Crystal record: CsAlSe2 (Ama2)

The starting structure is a calculated one from the Alexandria database (agm003034425).

We optimised the atoms and lattice with plane-wave HSE06 in our DFT code, keeping the symmetry. We then ran r2SCAN+D4 (our DFT code) on the result. For comparison we relaxed it with r2SCAN (our DFT code) and the machine-learned potential PET-MAD-S 1.6+D3(BJ).

Computing times, on virtual CPUs of a shared AMD EPYC server
Method | k-points | One run
HSE06 (our DFT code) | 3×3×3 | 52 s on 2 CPUs
HSE06 (VASP) | 3×3×3 | not given
r2SCAN (our DFT code) | 4×4×4 | 62 s on 1 CPU
r2SCAN+D4 (our DFT code) | 4×4×4 | 48 s on 1 CPU
N12-SX (VASP) | 3×3×3 | not given
PET-MAD-S 1.6+D3(BJ) | n/a | under 1 s on 1 CPU
One run is the wall time to compute the 8-atom cell from scratch, at fixed geometry with those k-points, plus any analysis of its bands, orbitals and charges, which differs between methods. Semilocal runs correct the energies, forces and stresses of HSE06 (our DFT code), HSE06 (VASP) and N12-SX (VASP) for a coarse k-mesh, and a single run's time leaves them out.

The HSE06 k-mesh is coarse, which can put its gap about 0.05 eV off.

The crystal is orthorhombic (Ama2). Its primitive cell in POSCAR format:
CsAlSe2
1.0
6.1352 0 0
0 6.5887 3.9095
0 -6.5887 3.9095
Al Se Cs
2 4 2
Direct
0 0.3876 0.3876
0.5 0.3876 0.3876
0.25 0.6466 0.438
0.75 0.438 0.6466
0.25 0.119 0.3076
0.75 0.3076 0.119
0.25 0.1811 0.8187
0.75 0.8187 0.1811

Cs has 8 Se at 3.68 to 4.36 Å; Al has 4 Se at 2.39 to 2.40 Å.

Property | Method and value
Band gap (eV) | HSE06 gives 3.62, r2SCAN gives 3.26, r2SCAN+D4 gives 3.22
Formation energy (eV/atom) | HSE06 gives −1.326, r2SCAN gives −1.372, PET-MAD-S 1.6+D3(BJ) gives −1.349
Volume per atom (Å³) | HSE06 gives 39.51, r2SCAN gives 38.79, PET-MAD-S 1.6+D3(BJ) gives 37.14
Bulk modulus (GPa) | PET-MAD-S 1.6+D3(BJ) gives 15
Harmonic-mean electron mass (m_e) | r2SCAN gives 0.335, r2SCAN+D4 gives 0.338
Highest TO phonon at Γ (cm⁻¹) | PET-MAD-S 1.6+D3(BJ) gives 454

In HSE06 the gap is indirect.

At 0 K, PBEsol in our DFT code finds almost no stiffness against one strain.